Cs2PbSnGeTe4 (Cm)

Cs2PbSnGeTe4 was derived from Cs2PbSn2Te4 (C2/m) by replacing 50% of the Sn by Ge in an ordered pattern.

HSE06: hybrid DFT (VASP), gave the structure
r2SCAN: meta-GGA DFT (VASP), relaxed for itself
SevenNet-l3i5: machine-learned potential, relaxed for itself

Computing times, on virtual CPUs of a shared AMD EPYC server
Method | k-points | One run
HSE06 (VASP) | 3×2×3 | 5.9 min on 16 CPUs
r2SCAN (VASP) | 6×3×6 | 4.1 min on 4 CPUs
r2SCAN-L (VASP) | 6×3×6 | 7.1 min on 4 CPUs
SevenNet-l3i5 | n/a | under 1 s on 1 CPU
One run is the wall time to compute the 9-atom cell from scratch, at fixed geometry with those k-points, plus any analysis of its bands, orbitals and charges, which differs between methods. Semilocal runs correct the energies, forces and stresses of HSE06 (VASP) for a coarse k-mesh, and a single run's time leaves them out.

Spin-orbit coupling is left out of the properties listed below, though the crystal holds Pb and Te. The HSE06 k-mesh is coarse, which can put its gap about 0.1 eV off.

Property | Method and value
Band gap (eV) | HSE06 gives 1.15, r2SCAN gives 0.95
Formation energy (eV/atom) | HSE06 gives −0.613, r2SCAN gives −0.665, SevenNet-l3i5 gives −0.583
Volume per atom (Å³) | HSE06 gives 39.31, r2SCAN gives 39.28, SevenNet-l3i5 gives 40.42
Bulk modulus (GPa) | SevenNet-l3i5 gives 16
Harmonic-mean electron mass (m_e) | r2SCAN gives 0.324

In HSE06 the gap is indirect.

At 0 K, SevenNet-l3i5 finds no imaginary vibration in a supercell of 36 atoms. Its HSE06 energy of mixing from Cs2PbSn2Te4 and Cs2PbGe2Te4 in the C2/m structure is −3 meV/atom.

data_Cs2PbSnGeTe4
_symmetry_space_group_name_H-M 'Cm'
_symmetry_Int_Tables_number 8
_cell_length_a 18.722
_cell_length_b 4.393
_cell_length_c 9.64
_cell_angle_alpha 90
_cell_angle_beta 116.84
_cell_angle_gamma 90
loop_
_atom_site_label
_atom_site_fract_x
_atom_site_fract_y
_atom_site_fract_z
Ge1 0.3021 0 0.9508
Sn1 0.7044 0 0.041
Te1 0.1895 0 0.238
Te2 0.8109 0 0.7719
Te3 0.4491 0 0.191
Te4 0.5433 0 0.7986
Cs1 0.1203 0 0.5503
Cs2 0.8805 0 0.4571
Pb1 0 0 0.0012